Relaxed structures: NaBi

Films of NaBi with (110) faces were cut to different thicknesses. Each has the bulk's composition, and bare surfaces. Indices refer to the conventional cell of the ordered crystal (P4/mmm). On the cubic axes of the simpler crystal in which Na and Bi aren't told apart, (110) is of the type {100}. The in-plane lattice was held at the bulk's, and all atoms relaxed.

NaBi (P4/mmm), relaxed in r2SCAN (VASP):
{"group": "P4/mmm", "cell": {"a": 3.414, "c": 4.838}, "sites": [["Bi", "1a", 0, 0, 0], ["Na", "1d", 0.5, 0.5, 0.5]]}

The (110) surface of NaBi (P4/mmm), 4.8 Å film, relaxed in r2SCAN (VASP):
4
Lattice="4.8373 0 0 0 4.8289 0 0 0 15.4041" pbc="T T F"
Na 2.419 0 6.399
Bi 0 2.414 6.73
Bi 0 0 8.674
Na 2.419 2.414 9.006

The (110) surface of NaBi (P4/mmm), 4.8 Å film, relaxed in PBEsol (GPAW):
4
Lattice="4.8091 0 0 0 4.8056 0 0 0 15.4041" pbc="T T F"
Na 2.405 0 6.372
Bi 0 2.403 6.742
Bi 0 0 8.662
Na 2.405 2.403 9.032

The (110) surface of NaBi (P4/mmm), 9.6 Å film, relaxed in r2SCAN (VASP):
8
Lattice="4.8373 0 0 0 4.8289 0 0 0 20.2123" pbc="T T F"
Na 2.419 0 6.286
Bi 0 2.414 6.695
Bi 0 0 8.733
Na 2.419 2.414 8.921
Na 2.419 0 11.292
Bi 0 2.414 11.48
Bi 0 0 13.517
Na 2.419 2.414 13.926

The (110) surface of NaBi (P4/mmm), 14.4 Å film, relaxed in r2SCAN (VASP):
12
Lattice="4.8373 0 0 0 4.8289 0 0 0 25.0205" pbc="T T F"
Na 2.419 0 6.269
Bi 0 2.414 6.627
Bi 0 0 8.685
Na 2.419 2.414 8.893
Na 2.419 0 11.263
Bi 0 2.414 11.454
Bi 0 0 13.567
Na 2.419 2.414 13.757
Na 2.419 0 16.128
Bi 0 2.414 16.335
Bi 0 0 18.393
Na 2.419 2.414 18.751

The (110) surface of NaBi (P4/mmm), 19.2 Å film, relaxed in r2SCAN (VASP):
16
Lattice="4.8373 0 0 0 4.8289 0 0 0 29.8287" pbc="T T F"
Na 2.419 0 6.264
Bi 0 2.414 6.63
Bi 0 0 8.695
Na 2.419 2.414 8.877
Na 2.419 0 11.253
Bi 0 2.414 11.398
Bi 0 0 13.56
Na 2.419 2.414 13.737
Na 2.419 0 16.092
Bi 0 2.414 16.269
Bi 0 0 18.431
Na 2.419 2.414 18.576
Na 2.419 0 20.951
Bi 0 2.414 21.134
Bi 0 0 23.199
Na 2.419 2.414 23.565

The (110) surface of NaBi (P4/mmm), 19.2 Å film, relaxed in PBEsol (GPAW):
16
Lattice="4.8091 0 0 0 4.8056 0 0 0 29.8287" pbc="T T F"
Na 2.405 0 6.266
Bi 0 2.403 6.684
Bi 0 0 8.763
Na 2.405 2.403 8.911
Na 2.405 0 11.264
Bi 0 2.403 11.405
Bi 0 0 13.592
Na 2.405 2.403 13.746
Na 2.405 0 16.083
Bi 0 2.403 16.237
Bi 0 0 18.424
Na 2.405 2.403 18.564
Na 2.405 0 20.918
Bi 0 2.403 21.066
Bi 0 0 23.145
Na 2.405 2.403 23.562
